Magnetic moments of Co4Ta2Nb2Si7 (I4/mmm)

The starting structure is that of Co4Ta4Si7 (I4/mmm), with the Ta on one of its sites replaced by Nb.

Method
VASP relaxed the atoms and the lattice in PBE, with PBE PAW potentials (Si, Co, Nb_pv, Ta_pv), a 520 eV cutoff, Gaussian smearing of 0.1 eV and 6×6×6 k-points along the computed cell's own vectors. The spins are collinear and spin–orbit coupling is left out, so no moment has an orbital part. An atom's moment is the part within a sphere round it, so the atoms' moments needn't add up to the cell's.

Computing times, on virtual CPUs of a shared server
Method | k-points | Work | Runs | Total CPU time
PBE (VASP) | 6×6×6 | 1 cell of 30 atoms, relaxed | 4 | 12 h
A total includes any relaxation, mostly from another method's geometry, and further runs for band edges, spin states, other properties or references, whose cells and meshes can differ.

The PBE formation energy is against the pure elements, each relaxed by the same method, and has no fitted corrections. In a test on known compounds, such values lay typically 0.05 eV per atom from measured enthalpies, and over 0.18 in one case of ten. It doesn't show whether the crystal is stable against other compounds.

Structure
The crystal is tetragonal (I4/mmm). Its 30-atom cell in fractional coordinates:
a, b, c = 9.228, 9.228, 9.228 Å; α, β, γ = 94.18°, 94.18°, 148.69°
Si 0.5 0.0941 0.5941
Si 0.5 0.9059 0.4059
Si 0.9059 0.5 0.4059
Si 0.0941 0.5 0.5941
Si 0.7503 0.7503 0
Si 0.2497 0.2497 0
Si 0.291 0.291 0.5821
Si 0.709 0.709 0.4179
Si 0.709 0.291 0
Si 0.291 0.709 0
Si 0 0.2973 0.2973
Si 0 0.7027 0.7027
Si 0.7027 0 0.7027
Si 0.2973 0 0.2973
Co 0.3986 0.8986 0.7971
Co 0.1014 0.6014 0.2029
Co 0.1014 0.8986 0.5
Co 0.3986 0.6014 0.5
Co 0.6014 0.3986 0.5
Co 0.8986 0.1014 0.5
Co 0.8986 0.3986 0.7971
Co 0.6014 0.1014 0.2029
Nb 0.1339 0.1339 0.2678
Nb 0.8661 0.8661 0.7322
Nb 0.8661 0.1339 0
Nb 0.1339 0.8661 0
Ta 0.5 0.3094 0.8094
Ta 0.5 0.6906 0.1906
Ta 0.6906 0.5 0.1906
Ta 0.3094 0.5 0.8094

Spin moments in μB, in the same order of atoms:
PBE: 0.00 0.00 0.00 0.00 0.00 0.00 0.00 0.00 0.00 0.00 0.00 0.00 0.00 0.00 0.00 0.00 0.00 0.00 0.00 0.00 0.00 0.00 0.00 0.00 0.00 0.00 0.00 0.00 0.00 0.00

Results
Net spin moment of the 30-atom cell: PBE gives 0.00 μB
Formation energy: PBE gives −0.658 eV/atom
Volume: PBE gives 13.11 Å³ per atom

In PBE the state given has no atom with a moment of 0.1 μB or more, and no gap or one of under 0.1 eV. Its spins started with sizes of 2.5 μB on Co. The crystal was first relaxed from a start with parallel spins, and two other patterns of signs were then tried at that geometry. Both ended with much the same moments as the first. An order that wasn't tried may lie lower. The relaxation kept the symmetry of the atoms and their starting spins. Any distortions of under 0.02 Å were then averaged out.